Relaxed structures: CsHS3

In CsHS3, every S atom was replaced by Se or Te. Each began in the structure of CsHS3, and the atoms and the lattice relaxed within its symmetry.

CsHS3 (P21), relaxed in PBEsol (our DFT code):
{"group": "P2_1", "cell": {"a": 4.81, "b": 8.199, "c": 6.956, "beta": 103.19}, "sites": [["Cs", "2a", 0.0611, 0.0723, 0.2067], ["H", "2a", 0.1548, 0.1095, 0.7744], ["S", "2a", 0.0922, 0.5098, 0.3146], ["S", "2a", 0.3826, 0.7003, 0.3755], ["S", "2a", 0.4722, 0.2619, 0.8708]]}

CsHS3 (P21), relaxed in WC (GPAW):
{"group": "P2_1", "cell": {"a": 4.81, "b": 8.194, "c": 6.953, "beta": 103.3}, "sites": [["Cs", "2a", 0.0604, 0.0721, 0.2062], ["H", "2a", 0.1531, 0.1088, 0.7739], ["S", "2a", 0.0931, 0.5097, 0.3152], ["S", "2a", 0.3842, 0.7008, 0.3757], ["S", "2a", 0.4725, 0.2623, 0.8717]]}

CsHS3 (P21), relaxed in BEEF-vdW (VASP):
{"group": "P2_1", "cell": {"a": 5.033, "b": 8.59, "c": 7.221, "beta": 101.62}, "sites": [["Cs", "2a", 0.0522, 0.0704, 0.2072], ["H", "2a", 0.1069, 0.0963, 0.7557], ["S", "2a", 0.1243, 0.5145, 0.3167], ["S", "2a", 0.3941, 0.7028, 0.3688], ["S", "2a", 0.4863, 0.2697, 0.875]]}

CsHS3 (P21), relaxed in TPSS (VASP):
{"group": "P2_1", "cell": {"a": 5.064, "b": 8.814, "c": 7.333, "beta": 105.38}, "sites": [["Cs", "2a", 0.0447, 0.0506, 0.2029], ["H", "2a", 0.1274, 0.1118, 0.7582], ["S", "2a", 0.1067, 0.5264, 0.3187], ["S", "2a", 0.3921, 0.7033, 0.3723], ["S", "2a", 0.4998, 0.7616, 0.1294]]}

CsHS3 (P21), relaxed in r2SCAN+SOC (our DFT code):
{"group": "P2_1", "cell": {"a": 4.872, "b": 8.366, "c": 7.063, "beta": 102.07}, "sites": [["Cs", "2a", 0.0573, 0.074, 0.2083], ["H", "2a", 0.1319, 0.1011, 0.7678], ["S", "2a", 0.106, 0.5114, 0.3127], ["S", "2a", 0.3869, 0.7008, 0.3721], ["S", "2a", 0.4758, 0.2664, 0.872]]}

CsHS3 (P21), relaxed in PBE0 (VASP):
{"group": "P2_1", "cell": {"a": 4.947, "b": 8.487, "c": 7.198, "beta": 102.87}, "sites": [["Cs", "2a", 0.0543, 0.065, 0.2034], ["H", "2a", 0.1178, 0.1043, 0.7573], ["S", "2a", 0.1172, 0.5187, 0.3183], ["S", "2a", 0.3959, 0.7016, 0.3712], ["S", "2a", 0.4881, 0.2641, 0.8726]]}

CsHS3 (P21), relaxed in HSE06 (VASP):
{"group": "P2_1", "cell": {"a": 4.96, "b": 8.482, "c": 7.211, "beta": 102.95}, "sites": [["Cs", "2a", 0.0541, 0.065, 0.2037], ["H", "2a", 0.1183, 0.1048, 0.7574], ["S", "2a", 0.1161, 0.5188, 0.3181], ["S", "2a", 0.3953, 0.7014, 0.3714], ["S", "2a", 0.4881, 0.2638, 0.8718]]}

CsHSe3 (P21), relaxed in PBEsol (our DFT code):
{"group": "P2_1", "cell": {"a": 5.107, "b": 8.53, "c": 7.125, "beta": 105.0}, "sites": [["Cs", "2a", 0.058, 0.0684, 0.1873], ["H", "2a", 0.1606, 0.1096, 0.7726], ["Se", "2a", 0.0911, 0.4995, 0.3367], ["Se", "2a", 0.3984, 0.7123, 0.3957], ["Se", "2a", 0.4587, 0.264, 0.8843]]}

CsHSe3 (P21), relaxed in WC (GPAW):
{"group": "P2_1", "cell": {"a": 5.106, "b": 8.487, "c": 7.123, "beta": 105.23}, "sites": [["Cs", "2a", 0.0574, 0.0685, 0.1849], ["H", "2a", 0.1586, 0.1094, 0.7699], ["Se", "2a", 0.0944, 0.4989, 0.3411], ["Se", "2a", 0.4019, 0.7136, 0.3987], ["Se", "2a", 0.4561, 0.2633, 0.8828]]}

CsHSe3 (P21), relaxed in PBE0 (VASP):
{"group": "P2_1", "cell": {"a": 5.239, "b": 8.982, "c": 7.396, "beta": 104.17}, "sites": [["Cs", "2a", 0.0533, 0.0581, 0.189], ["H", "2a", 0.13, 0.1044, 0.7578], ["Se", "2a", 0.1076, 0.5115, 0.3323], ["Se", "2a", 0.4055, 0.7117, 0.3871], ["Se", "2a", 0.4813, 0.2679, 0.8899]]}

CsHSe3 (P21), relaxed in HSE06 (VASP):
{"group": "P2_1", "cell": {"a": 5.249, "b": 8.966, "c": 7.408, "beta": 104.23}, "sites": [["Cs", "2a", 0.0533, 0.0585, 0.1894], ["H", "2a", 0.1316, 0.1051, 0.7587], ["Se", "2a", 0.1053, 0.5114, 0.332], ["Se", "2a", 0.4042, 0.7113, 0.3871], ["Se", "2a", 0.4806, 0.2673, 0.8887]]}

CsHTe3 (P21), relaxed in PBEsol (our DFT code):
{"group": "P2_1", "cell": {"a": 5.585, "b": 9.339, "c": 7.489, "beta": 108.55}, "sites": [["Cs", "2a", 0.0119, 0.0651, 0.3163], ["H", "2a", 0.2294, 0.1133, 0.8987], ["Te", "2a", 0.0091, 0.9739, 0.8264], ["Te", "2a", 0.3561, 0.6986, 0.3377], ["Te", "2a", 0.4938, 0.8028, 0.0431]]}

CsHTe3 (P21), relaxed in WC (GPAW):
{"group": "P2_1", "cell": {"a": 5.461, "b": 9.325, "c": 7.444, "beta": 107.13}, "sites": [["Cs", "2a", 0.0173, 0.0666, 0.3123], ["H", "2a", 0.229, 0.1132, 0.9026], ["Te", "2a", 0.0088, 0.9721, 0.822], ["Te", "2a", 0.3552, 0.6985, 0.3342], ["Te", "2a", 0.4971, 0.3033, 0.9615]]}

CsHTe3 (P21), relaxed in r2SCAN+SOC (our DFT code):
{"group": "P2_1", "cell": {"a": 5.97, "b": 9.633, "c": 7.703, "beta": 112.59}, "sites": [["Cs", "2a", 0.0017, 0.0625, 0.3248], ["H", "2a", 0.2159, 0.1046, 0.8861], ["Te", "2a", 0.0037, 0.9784, 0.8336], ["Te", "2a", 0.352, 0.7037, 0.3555], ["Te", "2a", 0.4611, 0.8045, 0.0646]]}
